Zr4PdZn (Cmmm)

Zr4PdZn was derived from Zr4PdCu (Cmmm) by replacing Cu by Zn.

Method
We optimised the atoms and lattice with plane-wave r2SCAN, keeping the symmetry. For comparison we relaxed it with the hybrid HSE06.

Computing times, on virtual CPUs of a shared AMD EPYC server
Method | k-points | One run
r2SCAN | 9×9×8 | 92 s on 1 CPU
r2SCAN+SOC | 9×9×8 | 1.7 min on 2 CPUs
HSE06 | 7×7×7 | 60 s on 6 CPUs
One run is the wall time to compute the 6-atom cell from scratch, at fixed geometry with those k-points, plus any analysis of its bands, orbitals and charges, which differs between methods.

The plasma energy is the unscreened one, from the bands' slopes on the Fermi surface, which was sampled on a fine grid of its own, and not on the k-mesh. It is not the plasmon's energy, which is shifted by transitions between bands. Among metals that have been measured, Drude fits to optical data mostly come within 10% of such values for simple and noble metals. They are up to about 40% lower for transition metals and their compounds, and lower still for strongly correlated ones. The mean over directions is a root mean square. The product ρλ of resistivity and mean free path follows from the Fermi surface alone, which was sampled on a fine grid of its own, and not on the k-mesh. It assumes one mean free path λ for all electrons, and gives neither ρ nor λ by itself. The smaller it is, the less resistivity a thin film's or wire's surfaces add. As a guide to real films it is rough: among metals that have been measured, fits to resistivity against thickness match it for some, and are larger for most, at times tenfold. The mean over directions is a harmonic one. HSE06 tends to make a metal's bands too wide and its moments too large, so a GGA is often nearer to measurement.

Structure
data_Zr4PdZn
_symmetry_space_group_name_H-M 'Cmmm'
_symmetry_Int_Tables_number 65
_cell_length_a 4.571
_cell_length_b 11.577
_cell_length_c 4.594
_cell_angle_alpha 90
_cell_angle_beta 90
_cell_angle_gamma 90
loop_
_atom_site_label
_atom_site_fract_x
_atom_site_fract_y
_atom_site_fract_z
Zn1 0 0.5 0.5
Zr1 0 0.3431 0
Zr2 0 0.1577 0.5
Pd1 0 0 0

Properties
Property | r2SCAN | HSE06
Formation energy (eV/atom) | −0.353 | −0.386
Volume per atom (Å³) | 20.26 | 20.34
Drude plasma energy (mean over directions), in eV | 2.87 | n/a
Resistivity times mean free path, ρλ (mean over directions), in 10⁻¹⁶ Ω m² | 24.3 | n/a

It has no band gap in r2SCAN, and the states at the Fermi level are mainly Zr d. It has none in HSE06 either.

Stability
At 0 K, PBEsol in a DFT program finds an imaginary vibration in a supercell of 162 atoms, which may only come from too few k-points, though HSE06 finds no imaginary vibration at the zone centre.